Relaxed structures: CsLiPb2Cl6

In CsLiPb2Cl6 at 3 GPa, every Cs atom was replaced by Na or Rb. Each began in the structure of CsLiPb2Cl6, and the atoms and the lattice relaxed at 3 GPa within its symmetry.

CsLiPb2Cl6 (P4/mmm), at 3 GPa, relaxed in PBE (GPAW):
{"group": "P4/mmm", "cell": {"a": 5.438, "c": 11.05}, "sites": [["Cl", "1a", 0, 0, 0], ["Cl", "1b", 0, 0, 0.5], ["Cl", "4i", 0, 0.5, 0.2075], ["Cs", "1d", 0.5, 0.5, 0.5], ["Li", "1c", 0.5, 0.5, 0], ["Pb", "2g", 0, 0, 0.2433]]}

NaLiPb2Cl6 (P4/mmm), at 3 GPa, relaxed in PBE (GPAW):
{"group": "P4/mmm", "cell": {"a": 5.426, "c": 11.01}, "sites": [["Cl", "1a", 0, 0, 0], ["Cl", "1b", 0, 0, 0.5], ["Cl", "4i", 0, 0.5, 0.2146], ["Li", "1c", 0.5, 0.5, 0], ["Na", "1d", 0.5, 0.5, 0.5], ["Pb", "2g", 0, 0, 0.2449]]}

RbLiPb2Cl6 (P4/mmm), at 3 GPa, relaxed in PBE (GPAW):
{"group": "P4/mmm", "cell": {"a": 5.432, "c": 11.035}, "sites": [["Cl", "1a", 0, 0, 0], ["Cl", "1b", 0, 0, 0.5], ["Cl", "4i", 0, 0.5, 0.2101], ["Li", "1c", 0.5, 0.5, 0], ["Pb", "2g", 0, 0, 0.2439], ["Rb", "1d", 0.5, 0.5, 0.5]]}
